Relaxed structures: IrCoGe2

Films of IrCoGe2 with (001) faces were cut to different thicknesses. Each has the bulk's composition, and bare surfaces. The in-plane lattice was held at the bulk's, and all atoms relaxed.

IrCoGe2 (P21), relaxed in PBEsol (GPAW):
{"group": "P2_1", "cell": {"a": 4.733, "b": 4.736, "c": 4.786, "beta": 90.34}, "sites": [["Co", "2a", 0.3832, 0.1371, 0.3681], ["Ge", "2a", 0.0975, 0.8406, 0.651], ["Ge", "2a", 0.4091, 0.6571, 0.1824], ["Ir", "2a", 0.1192, 0.3653, 0.8607]]}

The (001) surface of IrCoGe2 (P21), 4.8 Å film, relaxed in PBEsol (GPAW):
8
Lattice="4.7347 0 0 0 4.7335 0 0 0 16.4627" pbc="T T F"
Ge 1.834 3.168 6.72
Ir 4.21 3.983 6.849
Ge 4.281 1.59 7.271
Co 1.958 0.726 7.572
Co 2.743 3.093 8.891
Ge 0.421 3.956 9.192
Ir 0.492 1.616 9.614
Ge 2.868 0.801 9.743

The (001) surface of IrCoGe2 (P21), 9.6 Å film, relaxed in PBEsol (GPAW):
16
Lattice="4.7347 0 0 0 4.7335 0 0 0 21.2515" pbc="T T F"
Ge 1.782 3.182 6.64
Ir 4.12 4.021 6.827
Ge 4.228 1.623 7.311
Co 1.783 0.734 7.636
Co 2.742 3.005 8.906
Ge 0.467 3.95 8.999
Ge 2.797 0.731 9.729
Ir 0.523 1.686 9.953
Ir 4.146 4.053 11.299
Ge 1.872 3.098 11.522
Co 1.927 0.639 12.346
Ge 4.202 1.584 12.253
Co 2.886 3.101 13.615
Ge 0.441 3.99 13.94
Ir 0.549 1.654 14.424
Ge 2.887 0.815 14.611

The (001) surface of IrCoGe2 (P21), 14.4 Å film, relaxed in PBEsol (GPAW):
24
Lattice="4.7347 0 0 0 4.7335 0 0 0 26.0403" pbc="T T F"
Ge 1.787 3.189 6.633
Ir 4.127 4.019 6.819
Ge 4.232 1.623 7.311
Co 1.784 0.737 7.628
Co 2.747 3.027 8.909
Ge 0.471 3.954 8.995
Ge 2.81 0.746 9.708
Ir 0.535 1.691 9.962
Ir 4.146 4.086 11.3
Ge 1.907 3.099 11.481
Ge 4.233 1.601 12.296
Co 1.777 0.63 12.4
Co 2.859 2.997 13.64
Ge 0.403 3.968 13.744
Ge 2.729 0.732 14.559
Ir 0.49 1.719 14.74
Ir 4.101 4.058 16.078
Ge 1.826 3.112 16.332
Ge 4.165 1.587 17.046
Co 1.889 0.66 17.131
Co 2.852 3.104 18.413
Ge 0.404 3.99 18.729
Ir 0.509 1.652 19.222
Ge 2.849 0.823 19.407
